Relaxed structures from a DFT study of Li on Zr's site in ZrO2 (Pca21)

They can include metastable forms and reference structures, such as a clean host or a free molecule. Learned potentials proposed many of the starting structures, and made any amorphous part.

A periodic cell (LiO64Zr31, charge -3), relaxed in r2SCAN:
96
Lattice="10.5722 0 0 5.2861 -10.1442 0 5.2861 0 -10.1948" pbc="T T T"
Zr 16.028 -3.905 -10.188
Li 10.684 -8.745 -9.96
O 14.616 -9.958 -8.941
O 19.845 -9.971 -8.916
O 11.991 -5.265 -8.913
O 17.273 -5.275 -8.904
O 9.349 -4.87 -8.915
O 14.642 -4.884 -8.904
O 6.732 -0.251 -8.865
O 11.949 -0.213 -8.948
O 16.564 -7.974 -8.366
O 13.932 -7.277 -8.39
O 5.987 -2.89 -8.36
O 11.287 -2.892 -8.359
O 8.649 -2.213 -8.358
O 13.935 -2.219 -8.368
O 8.622 -7.236 -8.33
O 11.303 -7.935 -8.149
Zr 13 -8.971 -7.671
Zr 18.362 -8.991 -7.708
Zr 15.697 -6.264 -7.663
Zr 7.752 -3.893 -7.655
Zr 13.06 -3.898 -7.652
Zr 10.387 -1.184 -7.685
Zr 5.124 -1.122 -7.715
Zr 10.404 -6.259 -7.633
O 14.444 -9.968 -6.398
O 9.166 -9.939 -6.371
O 6.488 -5.265 -6.358
O 14.432 -4.888 -6.361
O 11.816 -0.206 -6.418
O 11.793 -5.262 -6.349
O 9.131 -4.878 -6.349
O 6.5 -0.199 -6.347
O 7.242 -7.962 -5.846
O 15.156 -7.265 -5.842
O 9.885 -7.234 -5.763
O 7.228 -2.887 -5.815
O 12.519 -2.89 -5.808
O 4.586 -2.19 -5.824
O 9.883 -2.189 -5.833
O 12.555 -7.993 -5.724
Zr 16.04 -8.978 -5.154
Zr 10.746 -8.953 -5.096
Zr 8.085 -6.272 -5.081
Zr 13.398 -6.264 -5.079
Zr 5.447 -3.889 -5.086
Zr 10.735 -3.88 -5.082
Zr 8.104 -1.183 -5.11
Zr 13.399 -1.18 -5.116
O 14.654 -9.943 -3.863
O 11.983 -0.177 -3.885
O 9.359 -9.97 -3.829
O 12.009 -5.262 -3.812
O 6.754 -5.227 -3.815
O 9.378 -4.889 -3.809
O 14.664 -4.909 -3.803
O 6.722 -0.201 -3.814
O 5.995 -7.938 -3.355
O 8.648 -7.272 -3.278
O 13.912 -7.262 -3.258
O 5.988 -2.869 -3.269
O 11.277 -2.883 -3.256
O 3.348 -2.196 -3.281
O 8.648 -2.213 -3.321
O 11.265 -7.973 -3.244
Zr 5.119 -1.169 -2.551
Zr 7.704 -8.969 -2.518
Zr 13.07 -8.981 -2.547
Zr 5.122 -6.328 -2.46
Zr 10.405 -6.269 -2.55
Zr 7.776 -3.873 -2.546
Zr 13.051 -3.887 -2.538
Zr 10.424 -1.135 -2.517
O 14.326 -10.101 -1.384
O 1.349 -0.335 -1.369
O 9.168 -9.915 -1.278
O 11.796 -5.278 -1.272
O 6.488 -5.211 -1.267
O 9.132 -4.896 -1.271
O 3.858 -4.828 -1.264
O 6.467 -0.179 -1.278
O 7.243 -7.877 -0.837
O 12.508 -7.983 -0.706
O 4.534 -7.205 -0.735
O 9.893 -7.234 -0.708
O 1.951 -2.93 -0.681
O 7.209 -2.862 -0.728
O 4.567 -2.165 -0.724
O 9.869 -2.228 -0.723
Zr 10.717 -8.961 -0.019
Zr 8.057 -6.287 -0.018
Zr 13.429 -6.284 -0.013
Zr 5.433 -3.866 -0.005
Zr 8.111 -1.155 -0.006
Zr 2.75 -1.138 -0.024

A periodic cell (LiO64Zr31, charge -1), relaxed in r2SCAN:
96
Lattice="10.5722 0 0 5.2861 -10.1442 0 5.2861 0 -10.1948" pbc="T T T"
Zr 13.377 -6.153 -10.167
Zr 10.707 -3.875 -10.186
Zr 15.998 -3.841 -10.174
Zr 18.524 -6.201 -10.083
Li 10.715 -9.148 -9.928
O 14.63 -9.949 -8.964
O 11.945 -0.183 -8.957
O 19.846 -9.984 -8.925
O 11.971 -5.26 -8.89
O 17.239 -5.227 -8.865
O 9.309 -4.851 -8.905
O 14.619 -4.877 -8.896
O 6.727 -0.214 -8.885
O 16.589 -7.908 -8.436
O 8.665 -7.251 -8.415
O 13.914 -7.267 -8.409
O 5.984 -2.867 -8.353
O 11.271 -2.884 -8.381
O 8.632 -2.179 -8.361
O 13.921 -2.216 -8.367
O 11.288 -7.953 -8.025
Zr 13.003 -8.958 -7.651
Zr 18.371 -8.991 -7.728
Zr 10.387 -1.178 -7.688
Zr 5.119 -1.113 -7.707
Zr 10.396 -6.253 -7.602
Zr 15.666 -6.267 -7.623
Zr 13.036 -3.871 -7.618
Zr 7.764 -3.844 -7.61
O 14.452 -9.964 -6.412
O 9.166 -9.931 -6.381
O 6.511 -0.204 -6.352
O 11.821 -0.204 -6.435
O 11.775 -5.262 -6.311
O 6.467 -5.248 -6.346
O 9.111 -4.893 -6.336
O 14.405 -4.892 -6.344
O 7.232 -7.947 -5.919
O 15.141 -7.264 -5.845
O 7.22 -2.879 -5.792
O 12.493 -2.885 -5.81
O 4.572 -2.185 -5.844
O 9.868 -2.201 -5.846
O 12.578 -8.007 -5.658
O 9.863 -7.229 -5.738
Zr 16.04 -8.982 -5.184
Zr 10.753 -8.95 -5.111
Zr 8.069 -6.29 -5.083
Zr 5.429 -3.863 -5.1
Zr 10.721 -3.874 -5.052
Zr 8.105 -1.163 -5.114
Zr 13.399 -1.19 -5.142
Zr 13.385 -6.258 -5.037
O 14.657 -9.938 -3.877
O 11.98 -0.196 -3.905
O 9.337 -9.963 -3.838
O 12.014 -5.266 -3.763
O 6.727 -5.237 -3.805
O 9.354 -4.894 -3.794
O 14.66 -4.873 -3.792
O 6.703 -0.206 -3.821
O 6.069 -7.933 -3.451
O 8.626 -7.281 -3.257
O 5.989 -2.866 -3.274
O 3.34 -2.208 -3.295
O 8.662 -2.199 -3.322
O 11.265 -7.96 -3.232
O 14.006 -7.264 -3.197
O 11.292 -2.894 -3.227
Zr 7.715 -9.04 -2.614
Zr 13.068 -8.973 -2.581
Zr 5.248 -6.273 -2.602
Zr 5.108 -1.175 -2.56
Zr 10.374 -6.27 -2.55
Zr 13.059 -3.897 -2.504
Zr 7.77 -3.836 -2.546
Zr 10.411 -1.125 -2.525
O 14.308 -10.086 -1.396
O 1.328 -0.278 -1.365
O 9.127 -9.913 -1.281
O 6.505 -5.172 -1.268
O 6.44 -0.153 -1.281
O 11.724 -5.269 -1.221
O 3.864 -5.132 -1.231
O 9.13 -4.846 -1.248
O 6.966 -7.744 -0.887
O 5.474 -7.549 -0.842
O 4.526 -2.228 -0.772
O 12.593 -7.935 -0.716
O 9.743 -7.278 -0.733
O 1.97 -2.951 -0.67
O 7.198 -2.844 -0.727
O 9.873 -2.185 -0.723
Zr 10.714 -8.954 -0.027
Zr 2.743 -1.131 -0.022
Zr 8.089 -1.141 -0.013

A periodic cell (LiO64Zr31, charge +1), relaxed in r2SCAN:
96
Lattice="10.5722 0 0 5.2861 -10.1442 0 5.2861 0 -10.1948" pbc="T T T"
Zr 18.618 -6.24 -10.094
Zr 13.453 -6.084 -10.109
O 11.539 -7.612 -9.995
O 14.643 -9.945 -8.963
O 11.953 -0.177 -8.962
O 19.84 -9.979 -8.925
O 11.996 -5.203 -8.859
O 17.286 -5.24 -8.894
O 14.646 -4.888 -8.905
O 9.345 -4.823 -8.9
O 6.736 -0.198 -8.898
O 11.296 -7.819 -8.552
O 16.589 -7.919 -8.422
O 13.914 -7.292 -8.436
O 5.994 -2.873 -8.369
O 11.285 -2.86 -8.408
O 8.636 -2.159 -8.362
O 13.927 -2.214 -8.381
O 8.646 -7.202 -8.32
Zr 13.091 -9.027 -7.682
Zr 18.379 -8.983 -7.714
Zr 10.417 -1.18 -7.691
Zr 5.123 -1.114 -7.733
Zr 15.7 -6.282 -7.612
Zr 10.359 -6.106 -7.582
Zr 7.751 -3.822 -7.633
Zr 13.048 -3.84 -7.597
O 14.453 -9.951 -6.405
O 9.184 -9.932 -6.388
O 6.477 -5.259 -6.356
O 14.396 -4.917 -6.353
O 6.515 -0.164 -6.386
O 11.823 -0.184 -6.431
O 11.75 -5.217 -6.301
O 9.118 -4.86 -6.337
O 12.467 -7.906 -5.947
O 9.866 -7.261 -5.855
O 4.58 -2.205 -5.877
O 7.224 -7.966 -5.83
O 15.138 -7.282 -5.82
O 7.219 -2.878 -5.802
O 12.491 -2.873 -5.811
O 9.882 -2.183 -5.848
Zr 13.423 -1.204 -5.17
Zr 10.76 -8.952 -5.122
Zr 16.044 -8.983 -5.14
Zr 8.086 -6.29 -5.096
Zr 13.36 -6.265 -5.073
Zr 5.437 -3.876 -5.112
Zr 8.118 -1.187 -5.112
Zr 10.721 -3.84 -5.02
O 9.367 -9.991 -3.858
O 14.668 -9.958 -3.86
O 12.004 -0.232 -3.916
O 6.719 -5.274 -3.813
O 12.029 -5.259 -3.775
O 9.367 -4.935 -3.799
O 14.668 -4.896 -3.812
O 6.726 -0.199 -3.838
O 11.312 -7.937 -3.313
O 8.643 -7.308 -3.271
O 6.011 -2.903 -3.27
O 3.366 -2.212 -3.305
O 8.689 -2.232 -3.331
O 6.067 -7.983 -3.248
O 13.997 -7.286 -3.23
O 11.3 -2.895 -3.21
Zr 7.81 -9.11 -2.7
Zr 13.08 -8.997 -2.564
Zr 5.203 -6.26 -2.607
Zr 7.797 -3.877 -2.567
Zr 5.14 -1.215 -2.557
Zr 10.409 -6.273 -2.541
Zr 13.085 -3.905 -2.517
Zr 10.439 -1.135 -2.513
O 14.343 -10.076 -1.366
O 1.33 -0.135 -1.357
O 9.151 -9.925 -1.299
O 6.578 -5.343 -1.252
O 9.194 -4.824 -1.254
O 6.465 -0.164 -1.289
O 11.783 -5.287 -1.231
O 3.903 -5.048 -1.249
O 9.683 -7.309 -0.761
O 7.226 -2.902 -0.751
O 4.563 -2.218 -0.759
O 12.567 -7.932 -0.725
O 1.977 -2.908 -0.704
O 9.912 -2.154 -0.698
O 4.974 -7.416 -0.528
Li 5.225 -9.417 -0.115
Zr 10.736 -8.956 -0.028
Zr 5.467 -3.878 -0.017
Zr 10.767 -3.845 -0.007
Zr 8.09 -1.161 -0.004
Zr 2.759 -1.128 -0.027

A periodic cell (LiO64Zr31, charge +3), relaxed in r2SCAN:
96
Lattice="10.5722 0 0 5.2861 -10.1442 0 5.2861 0 -10.1948" pbc="T T T"
Zr 18.592 -6.236 -10.096
Zr 13.464 -6.078 -10.114
O 11.499 -7.6 -10.031
O 14.652 -9.945 -8.954
O 11.958 -0.179 -8.951
O 19.842 -9.982 -8.913
O 11.983 -5.226 -8.854
O 17.271 -5.24 -8.891
O 14.635 -4.877 -8.903
O 9.333 -4.822 -8.897
O 6.754 -0.209 -8.88
O 11.264 -7.865 -8.637
O 16.597 -7.909 -8.429
O 13.91 -7.29 -8.439
O 5.995 -2.871 -8.36
O 11.283 -2.859 -8.408
O 8.642 -2.163 -8.372
O 13.937 -2.218 -8.384
O 8.655 -7.218 -8.344
Zr 13.109 -9.024 -7.671
Zr 18.375 -8.985 -7.701
Zr 10.431 -1.163 -7.679
Zr 5.128 -1.111 -7.707
Zr 15.695 -6.277 -7.608
Zr 10.356 -6.105 -7.577
Zr 13.042 -3.856 -7.591
Zr 7.745 -3.839 -7.63
O 9.186 -9.931 -6.379
O 14.459 -9.95 -6.398
O 6.479 -5.256 -6.357
O 14.396 -4.915 -6.351
O 6.529 -0.162 -6.378
O 11.825 -0.181 -6.414
O 11.749 -5.211 -6.302
O 9.126 -4.866 -6.345
O 12.445 -7.885 -5.975
O 9.849 -7.268 -5.875
O 4.579 -2.201 -5.874
O 7.211 -7.953 -5.836
O 15.122 -7.29 -5.826
O 7.218 -2.874 -5.808
O 12.486 -2.866 -5.817
O 9.874 -2.185 -5.848
Zr 13.418 -1.199 -5.162
Zr 10.758 -8.952 -5.124
Zr 16.045 -8.978 -5.131
Zr 8.084 -6.284 -5.1
Zr 13.354 -6.261 -5.079
Zr 5.435 -3.874 -5.115
Zr 8.118 -1.185 -5.107
Zr 10.723 -3.836 -5.021
O 9.369 -9.988 -3.852
O 14.667 -9.949 -3.851
O 12.006 -0.229 -3.891
O 6.716 -5.273 -3.816
O 12.029 -5.259 -3.773
O 9.366 -4.926 -3.798
O 14.664 -4.885 -3.81
O 6.727 -0.199 -3.834
O 11.32 -7.925 -3.327
O 8.653 -7.314 -3.291
O 6.025 -2.896 -3.272
O 3.375 -2.223 -3.311
O 8.704 -2.23 -3.319
O 6.082 -7.968 -3.242
O 14.012 -7.295 -3.243
O 11.312 -2.883 -3.208
Zr 7.829 -9.108 -2.686
Zr 13.076 -9 -2.56
Zr 5.198 -6.235 -2.618
Zr 7.798 -3.889 -2.564
Zr 5.147 -1.203 -2.557
Zr 10.415 -6.262 -2.539
Zr 13.087 -3.916 -2.512
Zr 10.442 -1.119 -2.507
O 14.354 -10.057 -1.352
O 9.164 -9.933 -1.297
O 6.582 -5.347 -1.253
O 9.201 -4.82 -1.252
O 6.476 -0.169 -1.283
O 1.337 -0.124 -1.334
O 11.782 -5.279 -1.228
O 3.909 -5.071 -1.245
O 9.666 -7.316 -0.773
O 4.557 -2.234 -0.769
O 12.553 -7.923 -0.739
O 1.973 -2.902 -0.702
O 7.226 -2.908 -0.742
O 9.912 -2.143 -0.698
O 4.973 -7.444 -0.552
Li 5.211 -9.49 -0.105
Zr 10.738 -8.953 -0.025
Zr 5.463 -3.889 -0.016
Zr 10.761 -3.836 -0.004
Zr 8.084 -1.161 -0.011
Zr 2.775 -1.13 -0.027

A periodic cell (LiO64Zr31, charge -2, atomic moments summing to 0.8 μB), relaxed in r2SCAN:
96
Lattice="10.5722 0 0 5.2861 -10.1442 0 5.2861 0 -10.1948" pbc="T T T"
Zr 18.639 -6.225 -10.158
Zr 16.006 -3.894 -10.18
Li 10.74 -8.908 -9.944
O 14.624 -9.957 -8.95
O 11.956 -0.206 -8.953
O 19.855 -9.967 -8.933
O 11.997 -5.267 -8.91
O 17.28 -5.267 -8.899
O 9.356 -4.881 -8.926
O 14.644 -4.895 -8.899
O 6.725 -0.244 -8.878
O 16.574 -7.964 -8.382
O 13.93 -7.276 -8.371
O 5.983 -2.889 -8.353
O 11.283 -2.893 -8.366
O 8.651 -2.205 -8.358
O 13.934 -2.217 -8.381
O 8.624 -7.22 -8.332
O 11.29 -7.944 -8.157
Zr 12.996 -8.969 -7.678
Zr 18.375 -8.983 -7.715
Zr 10.397 -1.18 -7.682
Zr 5.122 -1.115 -7.72
Zr 10.413 -6.264 -7.622
Zr 15.691 -6.272 -7.648
Zr 7.761 -3.874 -7.642
Zr 13.059 -3.889 -7.649
O 14.452 -9.957 -6.406
O 9.169 -9.93 -6.376
O 6.487 -5.254 -6.358
O 9.133 -4.871 -6.35
O 14.426 -4.885 -6.361
O 6.504 -0.193 -6.354
O 11.824 -0.203 -6.419
O 11.795 -5.261 -6.339
O 7.239 -7.953 -5.857
O 9.884 -7.23 -5.754
O 15.156 -7.247 -5.815
O 7.227 -2.878 -5.816
O 12.516 -2.885 -5.809
O 4.578 -2.178 -5.832
O 9.881 -2.182 -5.833
O 12.555 -7.992 -5.715
Zr 16.046 -8.975 -5.162
Zr 10.742 -8.957 -5.091
Zr 8.087 -6.272 -5.088
Zr 13.379 -6.256 -5.083
Zr 5.444 -3.863 -5.11
Zr 10.734 -3.873 -5.078
Zr 8.107 -1.169 -5.118
Zr 13.392 -1.17 -5.116
O 14.647 -9.932 -3.87
O 11.981 -0.161 -3.876
O 9.354 -9.969 -3.829
O 12.009 -5.259 -3.796
O 6.727 -5.241 -3.809
O 9.367 -4.885 -3.809
O 14.656 -4.884 -3.819
O 6.715 -0.206 -3.822
O 6.002 -7.926 -3.362
O 8.639 -7.268 -3.27
O 5.981 -2.875 -3.272
O 3.342 -2.195 -3.279
O 8.645 -2.212 -3.325
O 11.274 -7.965 -3.235
O 13.936 -7.24 -3.214
O 11.279 -2.886 -3.248
Zr 13.073 -8.986 -2.57
Zr 5.155 -6.259 -2.588
Zr 5.114 -1.167 -2.556
Zr 7.698 -8.958 -2.498
Zr 10.39 -6.268 -2.547
Zr 7.773 -3.862 -2.548
Zr 13.044 -3.878 -2.524
Zr 10.423 -1.131 -2.523
O 14.337 -10.091 -1.389
O 1.338 -0.332 -1.359
O 9.166 -9.919 -1.276
O 11.771 -5.273 -1.256
O 6.449 -5.25 -1.254
O 3.853 -4.925 -1.266
O 9.109 -4.899 -1.265
O 6.473 -0.158 -1.282
O 7.203 -7.887 -0.794
O 12.61 -7.964 -0.701
O 4.591 -7.378 -0.745
O 9.903 -7.248 -0.705
O 1.96 -2.944 -0.667
O 7.208 -2.872 -0.735
O 4.56 -2.185 -0.741
O 9.869 -2.224 -0.732
Zr 10.718 -8.968 -0.017
Zr 8.063 -6.298 -0.007
Zr 5.436 -3.864 -0.001
Zr 8.115 -1.15 -0.015
Zr 2.75 -1.138 -0.027

A periodic cell (LiO64Zr31, atomic moments summing to 0.9 μB), relaxed in r2SCAN:
96
Lattice="10.5722 0 0 5.2861 -10.1442 0 5.2861 0 -10.1948" pbc="T T T"
Zr 10.717 -3.884 -10.187
Zr 16.01 -3.826 -10.178
Zr 18.508 -6.205 -10.088
Zr 13.433 -6.114 -10.141
Li 10.705 -9.154 -9.749
O 14.618 -9.944 -8.962
O 11.94 -0.188 -8.952
O 19.83 -9.993 -8.902
O 11.973 -5.265 -8.89
O 17.234 -5.229 -8.867
O 9.315 -4.864 -8.916
O 14.617 -4.882 -8.907
O 6.712 -0.236 -8.886
O 16.59 -7.91 -8.427
O 8.668 -7.262 -8.432
O 13.919 -7.262 -8.401
O 11.262 -2.892 -8.384
O 8.635 -2.178 -8.363
O 13.914 -2.222 -8.377
O 5.978 -2.882 -8.342
O 11.275 -7.962 -8.127
Zr 12.992 -8.962 -7.673
Zr 18.364 -8.993 -7.713
Zr 10.386 -1.177 -7.685
Zr 5.111 -1.128 -7.702
Zr 10.4 -6.263 -7.61
Zr 15.679 -6.271 -7.609
Zr 13.027 -3.862 -7.615
Zr 7.772 -3.844 -7.618
O 9.161 -9.928 -6.369
O 14.454 -9.948 -6.405
O 6.482 -5.248 -6.353
O 14.41 -4.887 -6.358
O 6.509 -0.196 -6.357
O 11.812 -0.198 -6.428
O 11.774 -5.262 -6.316
O 9.121 -4.883 -6.341
O 7.219 -7.946 -5.876
O 9.861 -7.238 -5.755
O 15.15 -7.243 -5.811
O 7.222 -2.873 -5.8
O 12.489 -2.888 -5.81
O 4.566 -2.177 -5.843
O 9.87 -2.189 -5.837
O 12.556 -7.991 -5.703
Zr 16.023 -8.98 -5.165
Zr 10.751 -8.955 -5.11
Zr 8.078 -6.28 -5.093
Zr 13.36 -6.251 -5.061
Zr 5.438 -3.851 -5.129
Zr 10.711 -3.87 -5.052
Zr 8.104 -1.161 -5.113
Zr 13.389 -1.195 -5.144
O 14.648 -9.934 -3.864
O 11.98 -0.19 -3.909
O 9.336 -9.967 -3.832
O 12.005 -5.262 -3.769
O 6.705 -5.236 -3.824
O 9.345 -4.899 -3.793
O 14.642 -4.844 -3.813
O 6.702 -0.202 -3.82
O 6.034 -7.948 -3.341
O 5.988 -2.879 -3.278
O 3.334 -2.195 -3.287
O 8.659 -2.195 -3.309
O 11.264 -7.954 -3.241
O 8.602 -7.273 -3.243
O 13.993 -7.253 -3.206
O 11.291 -2.889 -3.22
Zr 5.202 -6.208 -2.672
Zr 7.762 -9.066 -2.649
Zr 13.067 -8.967 -2.573
Zr 7.772 -3.832 -2.55
Zr 5.12 -1.192 -2.557
Zr 10.377 -6.268 -2.547
Zr 13.042 -3.884 -2.512
Zr 10.416 -1.11 -2.507
O 14.348 -10.029 -1.361
O 1.358 -0.274 -1.375
O 9.144 -9.905 -1.282
O 6.51 -5.26 -1.263
O 6.458 -0.162 -1.278
O 11.726 -5.268 -1.224
O 3.885 -5.174 -1.244
O 9.146 -4.827 -1.246
O 5.57 -7.666 -0.82
O 4.534 -2.24 -0.777
O 6.914 -7.883 -0.71
O 12.585 -7.936 -0.721
O 9.736 -7.281 -0.731
O 1.978 -2.961 -0.659
O 7.207 -2.869 -0.733
O 9.885 -2.16 -0.713
Zr 10.72 -8.96 -0.022
Zr 2.749 -1.133 -0.024
Zr 8.1 -1.134 -0.016

A periodic cell (LiO64Zr31, charge +2, atomic moments summing to 0.9 μB), relaxed in r2SCAN:
96
Lattice="10.5722 0 0 5.2861 -10.1442 0 5.2861 0 -10.1948" pbc="T T T"
Zr 18.568 -6.232 -10.087
Zr 13.483 -6.068 -10.122
O 11.444 -7.654 -10.015
O 14.653 -9.955 -8.957
O 11.962 -0.179 -8.955
O 19.855 -9.962 -8.919
O 11.976 -5.251 -8.858
O 17.259 -5.236 -8.887
O 14.629 -4.881 -8.91
O 9.329 -4.828 -8.902
O 6.73 -0.186 -8.901
O 11.236 -7.894 -8.663
O 13.885 -7.301 -8.456
O 16.582 -7.913 -8.431
O 5.988 -2.869 -8.367
O 11.28 -2.874 -8.411
O 8.635 -2.155 -8.359
O 13.921 -2.193 -8.376
O 8.646 -7.207 -8.335
Zr 13.119 -9.047 -7.67
Zr 18.371 -8.98 -7.701
Zr 10.43 -1.189 -7.682
Zr 5.126 -1.116 -7.715
Zr 15.69 -6.283 -7.605
Zr 10.334 -6.086 -7.559
Zr 7.741 -3.816 -7.636
Zr 13.037 -3.845 -7.605
O 14.465 -9.951 -6.396
O 9.185 -9.928 -6.383
O 6.475 -5.256 -6.361
O 14.39 -4.917 -6.358
O 6.525 -0.165 -6.382
O 11.825 -0.185 -6.419
O 11.744 -5.201 -6.304
O 9.124 -4.859 -6.349
O 12.444 -7.888 -5.993
O 9.855 -7.264 -5.87
O 4.584 -2.196 -5.868
O 7.212 -7.959 -5.827
O 15.129 -7.288 -5.823
O 7.226 -2.884 -5.8
O 12.498 -2.868 -5.819
O 9.885 -2.178 -5.837
Zr 13.422 -1.202 -5.159
Zr 10.759 -8.953 -5.126
Zr 16.046 -8.983 -5.127
Zr 8.083 -6.293 -5.097
Zr 13.348 -6.268 -5.082
Zr 5.436 -3.87 -5.118
Zr 8.12 -1.192 -5.103
Zr 10.729 -3.826 -5.011
O 9.373 -9.989 -3.85
O 14.667 -9.958 -3.851
O 12.012 -0.222 -3.895
O 6.712 -5.273 -3.823
O 12.032 -5.254 -3.774
O 9.366 -4.927 -3.806
O 14.66 -4.886 -3.819
O 6.726 -0.199 -3.838
O 11.322 -7.928 -3.333
O 8.643 -7.302 -3.286
O 6.018 -2.907 -3.267
O 3.369 -2.217 -3.302
O 8.696 -2.228 -3.313
O 6.066 -7.983 -3.22
O 14.003 -7.289 -3.245
O 11.31 -2.893 -3.199
Zr 7.828 -9.099 -2.697
Zr 5.198 -6.243 -2.657
Zr 13.079 -8.991 -2.57
Zr 10.411 -6.272 -2.557
Zr 7.796 -3.881 -2.572
Zr 5.142 -1.218 -2.559
Zr 13.089 -3.906 -2.517
Zr 10.449 -1.121 -2.514
O 14.369 -10.038 -1.345
O 9.16 -9.934 -1.292
O 6.584 -5.39 -1.251
O 9.207 -4.816 -1.258
O 6.479 -0.173 -1.289
O 1.335 -0.112 -1.331
O 11.779 -5.289 -1.231
O 3.919 -5.108 -1.243
O 9.662 -7.321 -0.781
O 4.564 -2.241 -0.767
O 12.563 -7.933 -0.732
O 1.985 -2.921 -0.694
O 7.234 -2.92 -0.743
O 9.925 -2.127 -0.688
O 4.967 -7.48 -0.506
Li 5.25 -9.554 -0.089
Zr 10.737 -8.963 -0.029
Zr 5.468 -3.892 -0.016
Zr 10.765 -3.831 -0.01
Zr 8.088 -1.162 -0.015
Zr 2.769 -1.134 -0.025

A periodic cell (LiO64Zr31, atomic moments summing to 0.9 μB), relaxed in r2SCAN:
96
Lattice="10.5722 0 0 5.2861 -10.1442 0 5.2861 0 -10.1948" pbc="T T T"
Zr 10.716 -3.881 -10.187
Zr 16.008 -3.826 -10.177
Zr 18.509 -6.203 -10.088
Zr 13.426 -6.113 -10.146
Li 10.696 -9.252 -9.887
O 14.621 -9.944 -8.965
O 11.94 -0.183 -8.954
O 19.831 -9.991 -8.907
O 11.973 -5.261 -8.893
O 17.234 -5.226 -8.868
O 9.313 -4.859 -8.916
O 14.619 -4.877 -8.903
O 6.714 -0.236 -8.89
O 16.591 -7.905 -8.432
O 8.666 -7.257 -8.429
O 13.918 -7.26 -8.407
O 11.263 -2.888 -8.386
O 8.636 -2.175 -8.365
O 13.913 -2.219 -8.376
O 5.98 -2.873 -8.346
O 11.276 -7.958 -8.115
Zr 12.99 -8.959 -7.68
Zr 18.367 -8.991 -7.717
Zr 10.387 -1.173 -7.686
Zr 5.111 -1.121 -7.704
Zr 10.399 -6.259 -7.614
Zr 15.677 -6.267 -7.61
Zr 13.029 -3.861 -7.616
Zr 7.77 -3.84 -7.618
O 9.162 -9.925 -6.372
O 14.452 -9.945 -6.41
O 6.48 -5.244 -6.354
O 14.408 -4.885 -6.355
O 6.509 -0.193 -6.36
O 11.813 -0.196 -6.428
O 11.771 -5.26 -6.319
O 9.12 -4.881 -6.342
O 7.218 -7.943 -5.88
O 9.861 -7.232 -5.755
O 15.148 -7.245 -5.816
O 7.223 -2.871 -5.799
O 12.489 -2.883 -5.813
O 4.567 -2.175 -5.844
O 9.868 -2.187 -5.839
O 12.56 -7.993 -5.701
Zr 16.024 -8.981 -5.171
Zr 10.751 -8.951 -5.112
Zr 8.078 -6.277 -5.094
Zr 13.364 -6.249 -5.06
Zr 10.714 -3.869 -5.056
Zr 5.436 -3.849 -5.128
Zr 8.103 -1.156 -5.116
Zr 13.39 -1.193 -5.145
O 14.65 -9.931 -3.867
O 11.981 -0.186 -3.907
O 9.337 -9.964 -3.834
O 12.006 -5.262 -3.769
O 6.706 -5.236 -3.822
O 9.346 -4.896 -3.795
O 14.644 -4.842 -3.81
O 6.705 -0.198 -3.821
O 6.034 -7.94 -3.35
O 5.99 -2.874 -3.281
O 3.335 -2.194 -3.289
O 8.66 -2.194 -3.312
O 11.268 -7.951 -3.245
O 8.602 -7.275 -3.248
O 13.998 -7.252 -3.207
O 11.29 -2.887 -3.223
Zr 5.204 -6.201 -2.664
Zr 7.759 -9.064 -2.643
Zr 13.07 -8.966 -2.572
Zr 5.12 -1.187 -2.56
Zr 10.375 -6.267 -2.548
Zr 13.045 -3.884 -2.513
Zr 7.77 -3.832 -2.55
Zr 10.415 -1.112 -2.514
O 14.35 -10.03 -1.36
O 1.346 -0.269 -1.368
O 9.141 -9.907 -1.285
O 6.507 -5.245 -1.265
O 6.457 -0.158 -1.281
O 11.726 -5.266 -1.226
O 3.879 -5.167 -1.243
O 9.143 -4.825 -1.246
O 5.57 -7.668 -0.822
O 4.533 -2.239 -0.779
O 6.944 -7.858 -0.742
O 12.586 -7.934 -0.723
O 9.739 -7.277 -0.734
O 1.977 -2.958 -0.662
O 7.205 -2.862 -0.733
O 9.882 -2.161 -0.715
Zr 10.719 -8.956 -0.022
Zr 2.75 -1.133 -0.025
Zr 8.095 -1.133 -0.016
